Relaxed structures: GaBAs2

In GaBAs2, every Ga atom was replaced by Al or In. Each began in the structure of GaBAs2, and the atoms and the lattice relaxed within its symmetry.

AlBAs2 (P-4m2), relaxed in LDA (GPAW):
{"group": "P-4m2", "cell": {"a": 3.616, "c": 5.384}, "sites": [["Al", "1a", 0, 0, 0], ["As", "2g", 0, 0.5, 0.2894], ["B", "1c", 0.5, 0.5, 0.5]]}

InBAs2 (P-4m2), relaxed in LDA (GPAW):
{"group": "P-4m2", "cell": {"a": 3.701, "c": 5.69}, "sites": [["As", "2g", 0, 0.5, 0.3069], ["B", "1c", 0.5, 0.5, 0.5], ["In", "1a", 0, 0, 0]]}

AlBAs2 (P-4m2), held on the lattice of GaBAs2, relaxed in PBEsol (VASP):
{"group": "P-4m2", "cell": {"a": 3.649, "c": 5.356}, "sites": [["Al", "1a", 0, 0, 0], ["As", "2g", 0, 0.5, 0.2892], ["B", "1c", 0.5, 0.5, 0.5]]}

AlBAs2 (P-4m2), held on the lattice of GaBAs2, relaxed in LDA (GPAW):
{"group": "P-4m2", "cell": {"a": 3.624, "c": 5.333}, "sites": [["Al", "1a", 0, 0, 0], ["As", "2g", 0, 0.5, 0.2893], ["B", "1c", 0.5, 0.5, 0.5]]}
